Relaxed structures: LaYO3

The amount of N in LaYO3 was varied, by putting it in place of one O atom (site 7 of 9) in cells of 45 and 15 atoms. In each cell the atoms and the lattice relaxed.

LaYO3 (P3m1), relaxed in PBEsol (Quantum ESPRESSO):
{"group": "P3m1", "cell": {"a": 3.784, "c": 17.696}, "sites": [["La", "1a", 0, 0, 0.7578], ["La", "1b", "1/3", "2/3", 0.249], ["La", "1b", "1/3", "2/3", 0.5828], ["O", "1a", 0, 0, 0.2069], ["O", "1a", 0, 0, 0.5406], ["O", "1a", 0, 0, 0.8937], ["O", "1b", "1/3", "2/3", 0.1089], ["O", "1b", "1/3", "2/3", 0.4428], ["O", "1b", "1/3", "2/3", 0.7967], ["O", "1c", "2/3", "1/3", 0.0008], ["O", "1c", "2/3", "1/3", 0.3321], ["O", "1c", "2/3", "1/3", 0.6675], ["Y", "1a", 0, 0, 0.0802], ["Y", "1a", 0, 0, 0.414], ["Y", "1b", "1/3", "2/3", 0.9262]]}

N substituting for O (site 7 of 9) in LaYO3 (P3m1), 3.7% N, spin-polarized, relaxed in PBEsol (Quantum ESPRESSO):
{"group": "P31m", "cell": {"a": 6.559, "c": 17.696}, "sites": [["La", "1a", 0, 0, 0.4159], ["La", "1a", 0, 0, 0.751], ["La", "2b", "1/3", "2/3", 0.4177], ["La", "2b", "1/3", "2/3", 0.7505], ["La", "3c", 0, 0.3356, 0.2424], ["N", "1a", 0, 0, 0.2052], ["O", "1a", 0, 0, 0.5571], ["O", "1a", 0, 0, 0.8921], ["O", "2b", "1/3", "2/3", 0.2023], ["O", "2b", "1/3", "2/3", 0.5578], ["O", "2b", "1/3", "2/3", 0.8908], ["O", "3c", 0, 0.3311, 0.4596], ["O", "3c", 0, 0.3333, 0.1057], ["O", "3c", 0, 0.3335, 0.793], ["O", "3c", 0, 0.6593, 0.3336], ["O", "3c", 0, 0.6631, 0.9991], ["O", "3c", 0, 0.668, 0.6683], ["Y", "1a", 0, 0, 0.0735], ["Y", "2b", "1/3", "2/3", 0.0731], ["Y", "3c", 0, 0.3321, 0.5859], ["Y", "3c", 0, 0.3343, 0.9194]]}

N substituting for O (site 7 of 9) in LaYO3 (P3m1), 11.1% N, spin-polarized, relaxed in PBEsol (Quantum ESPRESSO):
15
Lattice="3.7845 0 0 -1.8922 3.2775 0 0 0 17.7472" pbc="T T T"
O 0 2.185 0.011
Y 1.892 1.092 1.454
O 0 0 1.93
O 1.892 1.092 3.676
La 0 0 4.448
O 0 2.185 5.873
Y 1.892 1.092 7.362
O 0 0 7.839
O 1.892 1.092 9.581
La 0 0 10.357
O 0 2.185 11.784
La 1.892 1.092 13.463
N 0 0 14.105
O 1.892 1.092 15.876
Y 0 0 16.472
